Relaxed structures: Bi2Ti4O11

In Bi2Ti4O11, every Bi atom was replaced by Sc or Sb. Each began in the structure of Bi2Ti4O11, and the atoms and the lattice relaxed within its symmetry.

Bi2Ti4O11 (C2/m), relaxed in CAM-B3LYP:
{"group": "C2/m", "cell": {"a": 14.741, "b": 3.759, "c": 10.175, "beta": 132.75}, "sites": [["Bi", "4i", 0.112, 0.5, 0.8594], ["O", "2a", 0, 0, 0], ["O", "4i", 0.0626, 0, 0.6657], ["O", "4i", 0.1227, 0, 0.3526], ["O", "4i", 0.1476, 0.5, 0.5718], ["O", "4i", 0.201, 0.5, 0.2431], ["O", "4i", 0.2094, 0, 0.0494], ["Ti", "4i", 0.1197, 0, 0.5344], ["Ti", "4i", 0.1597, 0, 0.2192]]}

Sc2Ti4O11 (C2/m), relaxed in PBEsol:
{"group": "C2/m", "cell": {"a": 14.938, "b": 3.554, "c": 9.649, "beta": 129.23}, "sites": [["O", "2a", 0, 0, 0], ["O", "4i", 0.0483, 0, 0.4249], ["O", "4i", 0.1429, 0.5, 0.6732], ["O", "4i", 0.1442, 0, 0.9163], ["O", "4i", 0.1891, 0, 0.3652], ["O", "4i", 0.2074, 0.5, 0.1759], ["Sc", "4i", 0.1411, 0.5, 0.4457], ["Ti", "4i", 0.1147, 0, 0.7077], ["Ti", "4i", 0.1546, 0, 0.1195]]}

Sc2Ti4O11 (C2/m), relaxed in r2SCAN:
{"group": "C2/m", "cell": {"a": 15.001, "b": 3.559, "c": 9.694, "beta": 129.25}, "sites": [["O", "2a", 0, 0, 0], ["O", "4i", 0.0479, 0, 0.4242], ["O", "4i", 0.1425, 0.5, 0.6742], ["O", "4i", 0.1442, 0, 0.9166], ["O", "4i", 0.1895, 0, 0.3647], ["O", "4i", 0.207, 0.5, 0.1754], ["Sc", "4i", 0.1406, 0.5, 0.4451], ["Ti", "4i", 0.1147, 0, 0.7091], ["Ti", "4i", 0.1542, 0, 0.1193]]}

Sb2Ti4O11 (C2/m), unstable to distortion according to a learned potential, relaxed in CAM-B3LYP:
{"group": "C2/m", "cell": {"a": 14.864, "b": 3.719, "c": 10.186, "beta": 133.22}, "sites": [["O", "2a", 0, 0, 0], ["O", "4i", 0.0658, 0, 0.4591], ["O", "4i", 0.1279, 0, 0.8976], ["O", "4i", 0.1447, 0.5, 0.7166], ["O", "4i", 0.2026, 0.5, 0.1604], ["O", "4i", 0.2128, 0, 0.3767], ["Sb", "4i", 0.1187, 0.5, 0.3828], ["Ti", "4i", 0.1191, 0, 0.7085], ["Ti", "4i", 0.1585, 0, 0.0994]]}
